Crystal record: Na2Cr3GaO8 (C2/c)

The starting structure is that of Li2Mn3GaO8 (C2/c), with Mn replaced by Cr, and Li replaced by Na.

Method
VASP relaxed the atoms and the lattice in PBE+U, with PBE PAW potentials (O, Na_pv, Cr_pv, Ga_d), a 520 eV cutoff, Gaussian smearing of 0.05 eV, U = 3.7 eV on Cr d and 5×5×2 k-points along the computed cell's own vectors. r2SCAN was run once at that geometry, with no U, from the same starting spins. Its potential for Cr has the 3p shell in the core. The spins are collinear and spin–orbit coupling is left out, so no moment has an orbital part. An atom's moment is the part within a sphere round it, so the atoms' moments needn't add up to the cell's. In a test, such moments on V to Ni lay typically 0.2 to 0.4 μB from measured ordered moments. In a test, a search of spin orders like the one below ended with antiparallel spins for three in four known antiferromagnets, and with parallel ones for seven in eight ferromagnets.

Computing times, on virtual CPUs of a shared Intel Xeon server
Method | k-points | Work | Runs | Total CPU time
PBE+U (VASP) | 5×5×2 | 1 cell of 28 atoms, relaxed | 5 | 8 h
r2SCAN (VASP) | 5×5×2 | 1 cell of 28 atoms, fixed geometry | 1 | 4.3 h
A total includes any relaxation, mostly from another method's geometry, and further runs for band edges, spin states, other properties or references, whose cells and meshes can differ.

The PBE+U formation energy is against the pure elements, each relaxed by the same method but with no U on Cr. It includes the fitted corrections of Wang et al. (2021) that the Materials Project uses: −0.687 eV for each O and −1.999 eV for each Cr. In a test on known compounds, such values lay typically 0.05 eV per atom from measured enthalpies, and over 0.18 in one case of ten. It doesn't show whether the crystal is stable against other compounds.

Structure
The crystal is monoclinic, C2/c (No. 15), with a = 10.515 Å, b = 6.120 Å, c = 10.696 Å, β = 109.9°. These and the sites are of the conventional cell, and the computed one has 28 atoms.

Element | Site | Position | Spin moment in PBE+U (μB) | Spin moment in r2SCAN (μB)
O | 8f | 0.1182, 0.2438, 0.0952 | −0.08 | −0.07
O | 8f | 0.0938, 0.2382, 0.6129 | −0.09 | −0.09
O | 8f | 0.3813, 0.0500, 0.1136 | −0.09 | −0.09
O | 8f | 0.3805, 0.4713, 0.1086 | −0.06 | −0.03
Na | 8f | 0.1869, 0.2581, 0.3121 | 0.00 | 0.00
Cr | 4b | 0, 1/2, 0 | 2.98 | 2.85
Cr | 4a | 0, 0, 0 | 2.26 | 2.28
Cr | 4c | 1/4, 1/4, 0 | 2.26 | 2.29
Ga | 4e | 0, 0.2379, 3/4 | 0.04 | 0.05

Results
Net spin moment of the 28-atom cell: PBE+U gives 14.00 μB, r2SCAN gives 14.00 μB
Formation energy: PBE+U gives −2.106 eV/atom
Volume: PBE+U gives 11.56 Å³ per atom

In PBE+U the state given has parallel spins, and a gap at the computed k-points. Its spins started with sizes of 4 μB on Cr. The crystal was first relaxed from a start with parallel spins, and two other patterns of signs were then tried at that geometry. The first state is the one given. The nearest other had antiparallel spins that don't cancel, with a net moment of 6.00 μB for this cell, and lay 24 meV per atom of Cr above it. An order that wasn't tried may lie lower. The relaxation kept the symmetry of the atoms and their starting spins. Any distortions of under 0.02 Å were then averaged out.